Computed properties of In3SbSeS (Cmcm)

In3SbSeS was derived from In3SbSe2 (I4/mmm) by replacing 50% of the Se by S in an ordered pattern.

How was it computed?
We optimised the atoms and lattice with plane-wave r2SCAN in our DFT code, keeping the symmetry. For comparison we relaxed it with the hybrid HSE06 (our DFT code), PBEsol (our DFT code) and the hybrid HISS+SOC (our DFT code).

Computing times, on virtual CPUs of a shared Intel Xeon server
Method | k-points | One run
r2SCAN (our DFT code) | 5×5×5 | 3.3 min on 1 CPU
PBEsol (our DFT code) | 5×5×5 | 1.6 min on 1 CPU
TM (VASP) | 5×5×5 | not given
revTPSS (VASP) | 5×5×5 | not given
HSE06 (our DFT code) | 5×5×5 | 2.3 min on 8 CPUs
HISS+SOC (our DFT code) | 5×5×5 | 12 min on 16 CPUs
One run is the wall time to compute the 12-atom cell from scratch, at fixed geometry with those k-points, plus any analysis of its bands, orbitals and charges, which differs between methods.

The formation energy's elemental references include the S8 molecule. HSE06 tends to make a metal's bands too wide and its moments too large, so a GGA is often nearer to measurement. HISS+SOC tends to make a metal's bands too wide and its moments too large, so a GGA is often nearer to measurement. HISS is a doubly range-separated hybrid on PBE, with exact exchange only at middle range. The density of states is a broadened average over interpolated bands, and can be 20% or more from the value at the Fermi level itself. The k-mesh alone can make changes of about 3% in the density of states, so its trend here is hardly resolved.

What does the calculation predict?
Property | Method and value
Formation energy (eV/atom) | r2SCAN gives −0.431, HSE06 gives −0.346, PBEsol gives −0.325
Volume per atom (Å³) | r2SCAN gives 25.39, HSE06 gives 25.30, PBEsol gives 24.69, HISS+SOC gives 24.99
Density of states within 0.4 eV of E_F (states/eV per atom) | r2SCAN gives 0.30, HSE06 gives 0.27, PBEsol gives 0.32, HISS+SOC gives 0.25

It has no band gap in r2SCAN. It has none in HSE06 or HISS+SOC either.

What is known of its stability?
At 0 K, r2SCAN finds it unstable, with imaginary vibration at the zone centre (down to 51i cm⁻¹).

Where are the atoms?
data_In3SbSeS
_symmetry_space_group_name_H-M 'Cmcm'
_symmetry_Int_Tables_number 63
_cell_length_a 5.928
_cell_length_b 17.322
_cell_length_c 5.935
_cell_angle_alpha 90
_cell_angle_beta 90
_cell_angle_gamma 90
loop_
_atom_site_label
_atom_site_fract_x
_atom_site_fract_y
_atom_site_fract_z
Se1 0 0.0785 0.75
S1 0 0.5761 0.25
In1 0 0.7384 0.25
In2 0 0.0802 0.25
In3 0 0.423 0.25
Sb1 0 0.2507 0.25